Relaxed structures: Al2PAs

A uniaxial stress strained Al2PAs along [010]. Positive strain is tensile. Indices refer to the conventional cell of the ordered crystal (Pmn21). On the hexagonal axes of the simpler crystal in which P and As aren't told apart, [010] is of the type <10-10>. The atoms and the rest of the lattice relaxed, so that the only stress is the imposed one.

Al2PAs (Pmn21), relaxed in PBEsol (VASP):
{"group": "Pmn2_1", "cell": {"a": 3.936, "b": 13.62, "c": 6.459}, "sites": [["Al", "2a", 0, 0.293, 0.0076], ["Al", "2a", 0, 0.4634, 0.4929], ["Al", "2a", 0, 0.7907, 0.9922], ["Al", "2a", 0, 0.9529, 0.5068], ["As", "2a", 0, 0.2946, 0.6255], ["As", "2a", 0, 0.9587, 0.1279], ["P", "2a", 0, 0.4584, 0.1223], ["P", "2a", 0, 0.7882, 0.6248]]}

Al2PAs (Pmn21), -2.4% uniaxial strain along [010], relaxed in PBEsol (VASP):
{"group": "Pmn2_1", "cell": {"a": 3.972, "b": 13.293, "c": 6.483}, "sites": [["Al", "2a", 0, 0.2935, 0.0067], ["Al", "2a", 0, 0.463, 0.492], ["Al", "2a", 0, 0.7912, 0.9913], ["Al", "2a", 0, 0.9523, 0.5059], ["As", "2a", 0, 0.2921, 0.6265], ["As", "2a", 0, 0.9612, 0.1291], ["P", "2a", 0, 0.461, 0.1229], ["P", "2a", 0, 0.7856, 0.6257]]}

Al2PAs (Pmn21), -1.2% uniaxial strain along [010], relaxed in PBEsol (VASP):
{"group": "Pmn2_1", "cell": {"a": 3.953, "b": 13.457, "c": 6.471}, "sites": [["Al", "2a", 0, 0.2932, 0.0071], ["Al", "2a", 0, 0.4632, 0.4924], ["Al", "2a", 0, 0.7909, 0.9918], ["Al", "2a", 0, 0.9526, 0.5063], ["As", "2a", 0, 0.2934, 0.626], ["As", "2a", 0, 0.9599, 0.1285], ["P", "2a", 0, 0.4597, 0.1226], ["P", "2a", 0, 0.787, 0.6253]]}

Al2PAs (Pmn21), +1.2% uniaxial strain along [010], relaxed in PBEsol (VASP):
{"group": "Pmn2_1", "cell": {"a": 3.921, "b": 13.783, "c": 6.446}, "sites": [["Al", "2a", 0, 0.2928, 0.008], ["Al", "2a", 0, 0.4636, 0.4934], ["Al", "2a", 0, 0.7905, 0.9928], ["Al", "2a", 0, 0.9531, 0.5072], ["As", "2a", 0, 0.2957, 0.625], ["As", "2a", 0, 0.9576, 0.1273], ["P", "2a", 0, 0.4573, 0.1219], ["P", "2a", 0, 0.7893, 0.6244]]}

Al2PAs (Pmn21), +2.4% uniaxial strain along [010], relaxed in PBEsol (VASP):
{"group": "Pmn2_1", "cell": {"a": 3.906, "b": 13.947, "c": 6.431}, "sites": [["Al", "2a", 0, 0.2926, 0.0085], ["Al", "2a", 0, 0.4638, 0.4939], ["Al", "2a", 0, 0.7903, 0.9933], ["Al", "2a", 0, 0.9533, 0.5077], ["As", "2a", 0, 0.2967, 0.6246], ["As", "2a", 0, 0.9566, 0.1267], ["P", "2a", 0, 0.4562, 0.1216], ["P", "2a", 0, 0.7903, 0.6239]]}

Al2PAs (Pmn21), +2.4% uniaxial strain along [010], other dimensions held, relaxed in PBEsol (VASP):
{"group": "Pmn2_1", "cell": {"a": 3.936, "b": 13.947, "c": 6.459}, "sites": [["Al", "2a", 0, 0.2927, 0.0085], ["Al", "2a", 0, 0.4636, 0.4939], ["Al", "2a", 0, 0.7904, 0.9932], ["Al", "2a", 0, 0.9532, 0.5076], ["As", "2a", 0, 0.2961, 0.6246], ["As", "2a", 0, 0.9572, 0.1267], ["P", "2a", 0, 0.4568, 0.1216], ["P", "2a", 0, 0.7898, 0.624]]}
